Relaxed structures: W3Mo5N8

Biaxial strain was applied to W3Mo5N8 in the (001) plane. Positive strain is tensile. Indices refer to the conventional cell of the ordered crystal (Cm). On the hexagonal axes of the simpler crystal in which Mo and W aren't told apart, (001) is of the type {0001}. The atoms and the rest of the lattice relaxed, so that the only stress is the imposed one.

W3Mo5N8 (Cm), +1% biaxial strain in the (001) plane, relaxed in PBE (VASP):
{"group": "Cm", "cell": {"a": 10.047, "b": 5.805, "c": 5.667, "beta": 90.06}, "sites": [["Mo", "2a", 0.0106, 0.5, 0.0073], ["Mo", "2a", 0.488, 0.5, 0.0103], ["Mo", "2a", 0.4895, 0, 0.5082], ["Mo", "4b", 0.2494, 0.2293, 0.5093], ["N", "2a", 0.1672, 0, 0.2368], ["N", "2a", 0.1675, 0.5, 0.2765], ["N", "2a", 0.3317, 0, 0.7805], ["N", "2a", 0.3338, 0.5, 0.7383], ["N", "4b", 0.0835, 0.2479, 0.7599], ["N", "4b", 0.4159, 0.2512, 0.2609], ["W", "2a", 0.0127, 0, 0.5095], ["W", "4b", 0.2508, 0.271, 0.0091]]}

W3Mo5N8 (Cm), +2% biaxial strain in the (001) plane, relaxed in PBE (VASP):
{"group": "Cm", "cell": {"a": 10.147, "b": 5.862, "c": 5.627, "beta": 90.07}, "sites": [["Mo", "2a", 0.0127, 0.5, 0.0085], ["Mo", "2a", 0.4864, 0.5, 0.0098], ["Mo", "2a", 0.4872, 0, 0.5094], ["Mo", "4b", 0.2496, 0.2266, 0.5092], ["N", "2a", 0.1671, 0, 0.2348], ["N", "2a", 0.1675, 0.5, 0.2785], ["N", "2a", 0.3316, 0, 0.7828], ["N", "2a", 0.3338, 0.5, 0.7366], ["N", "4b", 0.0833, 0.2479, 0.7594], ["N", "4b", 0.4159, 0.2516, 0.2607], ["W", "2a", 0.0147, 0, 0.5091], ["W", "4b", 0.2506, 0.2742, 0.009]]}

W3Mo5N8 (Cm), +3% biaxial strain in the (001) plane, relaxed in PBE (VASP):
{"group": "Cm", "cell": {"a": 10.246, "b": 5.92, "c": 5.586, "beta": 90.09}, "sites": [["Mo", "2a", 0.0147, 0.5, 0.4902], ["Mo", "2a", 0.015, 0, 0.9906], ["Mo", "2a", 0.4854, 0, 0.9912], ["Mo", "4b", 0.2502, 0.2761, 0.4908], ["N", "2a", 0.166, 0, 0.2648], ["N", "2a", 0.1681, 0.5, 0.2152], ["N", "2a", 0.3327, 0, 0.7198], ["N", "2a", 0.3332, 0.5, 0.7668], ["N", "4b", 0.0841, 0.2481, 0.7393], ["N", "4b", 0.4168, 0.2521, 0.2409], ["W", "2a", 0.4836, 0.5, 0.4913], ["W", "4b", 0.2495, 0.2229, 0.991]]}

W3Mo5N8 (Cm), +3% biaxial strain in the (001) plane, other dimensions held, relaxed in PBE (VASP):
{"group": "Cm", "cell": {"a": 10.246, "b": 5.92, "c": 5.707, "beta": 90.08}, "sites": [["Mo", "2a", 0.0142, 0.5, 0.4919], ["Mo", "2a", 0.015, 0, 0.9889], ["Mo", "2a", 0.4858, 0, 0.993], ["Mo", "4b", 0.2503, 0.2749, 0.4907], ["N", "2a", 0.1662, 0, 0.2623], ["N", "2a", 0.1684, 0.5, 0.2175], ["N", "2a", 0.3323, 0, 0.7227], ["N", "2a", 0.3331, 0.5, 0.7645], ["N", "4b", 0.0844, 0.2483, 0.7394], ["N", "4b", 0.4166, 0.2524, 0.2408], ["W", "2a", 0.4838, 0.5, 0.4895], ["W", "4b", 0.2494, 0.2243, 0.9909]]}
